Magnetic moments of K2In2V2O7 (P1)

The starting structure is that of Rb2In4O7 (P-31m), with the In on one of its sites replaced by V, and Rb replaced by K.

VASP relaxed the atoms and the lattice in PBE+U, with PBE PAW potentials (O, K_sv, V_pv, In_d), a 520 eV cutoff, Gaussian smearing of 0.05 eV, U = 3.25 eV on V d and 5×5×3 k-points along the computed cell's own vectors. r2SCAN was run once at that geometry, with no U, from the same starting spins. The spins are collinear and spin–orbit coupling is left out, so no moment has an orbital part. An atom's moment is the part within a sphere round it, so the atoms' moments needn't add up to the cell's. In a test, such moments on V to Ni lay typically 0.2 to 0.4 μB from measured ordered moments. In a test, a search of spin orders like the one below ended with antiparallel spins for three in four known antiferromagnets, and with parallel ones for seven in eight ferromagnets.

Computing times, on virtual CPUs of a shared Intel Xeon server
Method | k-points | Work | Runs | Total CPU time
PBE+U (VASP) | 5×5×3 | 1 cell of 13 atoms, relaxed | 19 | 4.6 h
r2SCAN (VASP) | 5×5×3 | 1 cell of 13 atoms, fixed geometry | 1 | 76 min
A total includes any relaxation, mostly from another method's geometry, and further runs for band edges, spin states, other properties or references, whose cells and meshes can differ.

The PBE+U formation energy is against the pure elements, each relaxed by the same method but with no U on V. It includes the fitted corrections of Wang et al. (2021) that the Materials Project uses: −0.687 eV for each O and −1.700 eV for each V. In a test on known compounds, such values lay typically 0.05 eV per atom from measured enthalpies, and over 0.18 in one case of ten. It doesn't show whether the crystal is stable against other compounds.

The crystal is triclinic (P1). Its 13-atom cell in fractional coordinates:
a, b, c = 5.472, 5.47, 7.254 Å; α, β, γ = 90°, 90.01°, 120.03°
O 0.3721 0.9974 0.6594
O 0.6278 0.6244 0.6561
O 0.3733 0.3699 0.3386
O 0.0008 0.6257 0.3373
O 0.0008 0.3709 0.6546
O 0.9757 0.0074 0.9981
O 0.6272 0.9975 0.3424
K 0.3417 0.6608 0.998
K 0.675 0.3283 0.9981
V 0.6663 0.3313 0.4981
V 0.333 0.6645 0.4981
In 0.9996 0.998 0.7165
In 0.9996 0.9979 0.2797

Spin moments in μB, in the same order of atoms:
PBE+U: −0.01 −0.01 −0.01 −0.01 −0.01 0.00 −0.01 0.00 0.00 1.88 1.88 0.04 0.04
r2SCAN: −0.02 −0.02 −0.02 −0.02 −0.02 0.01 −0.03 0.00 0.00 1.85 1.84 0.05 0.05

Property | Method and value
Net spin moment of the 13-atom cell | PBE+U gives 4.00 μB, r2SCAN gives 4.00 μB
Formation energy | PBE+U gives −2.121 eV/atom
Volume | PBE+U gives 14.46 Å³ per atom

In PBE+U the state given has parallel spins, and a gap at the computed k-points. Its spins started with sizes of 3 μB on V. The crystal was first relaxed from a start with parallel spins, and two other patterns of signs were then tried at that geometry. The first state was taken further. The nearest other had antiparallel spins that cancel, and lay within 1 meV per atom of V of it, above or below. So small a difference leaves the true order open. While the symmetry was kept, the lowest of these states had partly filled d levels and no gap. So it was relaxed again with no symmetry, which lets the d orbitals fill otherwise. That lowered it by 80 meV per atom, and gave the structure and values here. The orders weren't compared again. Any distortions of under 0.02 Å were then averaged out. The crystal started in the space group P-31m and ended in P1. That change may belong to this one state at 0 K, and need not be seen in a sample.